Cubic CuIr3In8 from first principles

This crystal was built from IrIn2 (Fm-3m) by replacing 25% of the Ir by Cu in an ordered pattern.

How was it computed?
The geometry is from r2SCAN (500 eV cutoff) under symmetry constraints. Values from PBEsol and the machine-learned potential PET-MAD-S 1.6 follow a separate relaxation.

Computing times, on virtual CPUs of a shared AMD EPYC server
Method | k-points | One run
r2SCAN | 5×5×5 | 36 s on 1 CPU
PBEsol | 5×5×5 | 20 s on 1 CPU
r2SCAN+D3(BJ)-ATM+SOC | 5×5×5 | 39 s on 2 CPUs
HSE06 | 5×5×5 | 31 s on 8 CPUs
PET-MAD-S 1.6 | n/a | under 1 s on 1 CPU
One run is the wall time to compute the 12-atom cell from scratch, at fixed geometry with those k-points, plus any analysis of its bands, orbitals and charges, which differs between methods.

The density of states is a broadened average over interpolated bands, and can be 20% or more from the value at the Fermi level itself.

Where are the atoms?
The crystal is cubic (Pm-3m). Its primitive cell in fractional coordinates:
a, b, c = 6.34, 6.34, 6.34 Å; α, β, γ = 90°, 90°, 90°
In 0.7503 0.2497 0.7503
In 0.7503 0.7503 0.2497
In 0.2497 0.2497 0.2497
In 0.2497 0.7503 0.7503
In 0.2497 0.7503 0.2497
In 0.2497 0.2497 0.7503
In 0.7503 0.7503 0.7503
In 0.7503 0.2497 0.2497
Cu 0 0 0
Ir 0 0.5 0.5
Ir 0.5 0 0.5
Ir 0.5 0.5 0

What is known of its stability?
At 0 K, PBEsol finds no imaginary vibration at the zone centre.

What does the calculation predict?
Property | r2SCAN | PBEsol | PET-MAD-S 1.6
Formation energy (eV/atom) | −0.228 | −0.115 | −0.235
Volume per atom (Å³) | 21.24 | 20.91 | 21.37
Bulk modulus (GPa) | 105 | 106 | 100
Density of states within 0.4 eV of E_F (states/eV per atom) | 0.44 | 0.46 | n/a
Shear modulus (GPa) | 32 | 32 | 27
Debye temperature from elasticity (K) | 216 | 214 | 197

It has no band gap in r2SCAN, and the states at the Fermi level are mainly In p and Ir d. It has none in HSE06 either. With 6×6×6 k-points in place of 5×5×5, r2SCAN gives a shear modulus of 36 GPa and a Debye temperature from elasticity of 228 K.